Relaxed structures: Sr2Hf2O5Te

Hydrostatic pressure was applied to Sr2Hf2O5Te. The atoms and the lattice relaxed at each pressure.

Sr2Hf2O5Te (I422), unstable to distortion according to a learned potential, relaxed in r2SCAN (VASP):
{"group": "I422", "cell": {"a": 5.846, "c": 9.76}, "sites": [["Hf", "4e", 0, 0, 0.2803], ["O", "2b", 0, 0, 0.5], ["O", "8j", 0.2155, 0.2845, 0.25], ["Sr", "4c", 0, 0.5, 0], ["Te", "2a", 0, 0, 0]]}

Sr2Hf2O5Te (I422), unstable to distortion according to a learned potential, relaxed in PBEsol (VASP):
{"group": "I422", "cell": {"a": 5.816, "c": 9.708}, "sites": [["Hf", "4e", 0, 0, 0.2809], ["O", "2b", 0, 0, 0.5], ["O", "8j", 0.2126, 0.2874, 0.25], ["Sr", "4c", 0, 0.5, 0], ["Te", "2a", 0, 0, 0]]}

Sr2Hf2O5Te (I422), at 2 GPa, relaxed in r2SCAN (VASP):
{"group": "I422", "cell": {"a": 5.814, "c": 9.697}, "sites": [["Hf", "4e", 0, 0, 0.2804], ["O", "2b", 0, 0, 0.5], ["O", "8j", 0.2107, 0.2893, 0.25], ["Sr", "4c", 0, 0.5, 0], ["Te", "2a", 0, 0, 0]]}

Sr2Hf2O5Te (I422), at 2 GPa, relaxed in PBEsol (VASP):
{"group": "I422", "cell": {"a": 5.784, "c": 9.645}, "sites": [["Hf", "4e", 0, 0, 0.2809], ["O", "2b", 0, 0, 0.5], ["O", "8j", 0.2079, 0.2921, 0.25], ["Sr", "4c", 0, 0.5, 0], ["Te", "2a", 0, 0, 0]]}

Sr2Hf2O5Te (I422), at 4 GPa, relaxed in r2SCAN (VASP):
{"group": "I422", "cell": {"a": 5.785, "c": 9.639}, "sites": [["Hf", "4e", 0, 0, 0.2805], ["O", "2b", 0, 0, 0.5], ["O", "8j", 0.2068, 0.2932, 0.25], ["Sr", "4c", 0, 0.5, 0], ["Te", "2a", 0, 0, 0]]}

Sr2Hf2O5Te (I422), at 4 GPa, relaxed in PBEsol (VASP):
{"group": "I422", "cell": {"a": 5.753, "c": 9.588}, "sites": [["Hf", "4e", 0, 0, 0.281], ["O", "2b", 0, 0, 0.5], ["O", "8j", 0.2038, 0.2962, 0.25], ["Sr", "4c", 0, 0.5, 0], ["Te", "2a", 0, 0, 0]]}

Sr2Hf2O5Te (I422), at 6 GPa, relaxed in r2SCAN (VASP):
{"group": "I422", "cell": {"a": 5.757, "c": 9.587}, "sites": [["Hf", "4e", 0, 0, 0.2805], ["O", "2b", 0, 0, 0.5], ["O", "8j", 0.2035, 0.2965, 0.25], ["Sr", "4c", 0, 0.5, 0], ["Te", "2a", 0, 0, 0]]}

Sr2Hf2O5Te (I422), at 6 GPa, relaxed in PBEsol (VASP):
{"group": "I422", "cell": {"a": 5.724, "c": 9.537}, "sites": [["Hf", "4e", 0, 0, 0.281], ["O", "2b", 0, 0, 0.5], ["O", "8j", 0.2005, 0.2995, 0.25], ["Sr", "4c", 0, 0.5, 0], ["Te", "2a", 0, 0, 0]]}
